Tetragonal CdScAlTe4 from first principles

This crystal was modelled from CdIn2Te4 (I-4) by replacing 50% of the In by Al in an ordered pattern, then replacing In by Sc.

Method
VASP relaxed the cell in r2SCAN, with PBE PAW potentials (Al, Sc_sv, Cd, Te), a 450 eV cutoff, Gaussian smearing of 0.02 eV. A copy was also relaxed with PBE (GPAW) and the machine-learned potential SevenNet-l3i5.

Computing times, on virtual CPUs of a shared server
Method | k-points | One run
r2SCAN (VASP) | 5×5×5 | not given
r2SCAN (GPAW) | 5×5×5 | 4.7 min on 4 CPUs
PBE (GPAW) | 5×5×5 | 3.3 min on 2 CPUs
LAK (VASP) | 5×5×5 | not given
SevenNet-l3i5 | n/a | under 1 s on 1 CPU
One run is the wall time to compute the 7-atom cell from scratch, at fixed geometry with those k-points, plus any analysis of its bands, orbitals and charges, which differs between methods.

Spin-orbit coupling is left out of the properties listed below, though the crystal holds Te.

Structure
data_CdScAlTe4
_symmetry_space_group_name_H-M 'I-4'
_symmetry_Int_Tables_number 82
_cell_length_a 6.236
_cell_length_b 6.236
_cell_length_c 12.594
_cell_angle_alpha 90
_cell_angle_beta 90
_cell_angle_gamma 90
loop_
_atom_site_label
_atom_site_fract_x
_atom_site_fract_y
_atom_site_fract_z
Cd1 0 0 0
Al1 0 0 0.5
Sc1 0.5 0 0.25
Te1 0.2172 0.2511 0.3708

Sc has 4 Te at 2.81 Å; Al has 4 Te at 2.63 Å; Cd has 4 Te at 2.86 Å.

Properties
Property | r2SCAN | PBE | SevenNet-l3i5
Band gap (eV) | 1.51 | 1.19 | n/a
Formation energy (eV/atom) | −0.767 | −0.621 | −0.661
Volume per atom (Å³) | 34.98 | 35.38 | 35.40
Bulk modulus (GPa) | n/a | n/a | 22
Harmonic-mean electron mass (m_e) | 0.449 | 0.438 | n/a
Harmonic-mean hole mass (m_e) | 1.11 | n/a | n/a

In r2SCAN the gap is indirect; the valence edge is mainly Te p; the conduction edge is mainly Sc d.

Stability
At 0 K, SevenNet-l3i5 finds no imaginary vibration in a supercell of 56 atoms.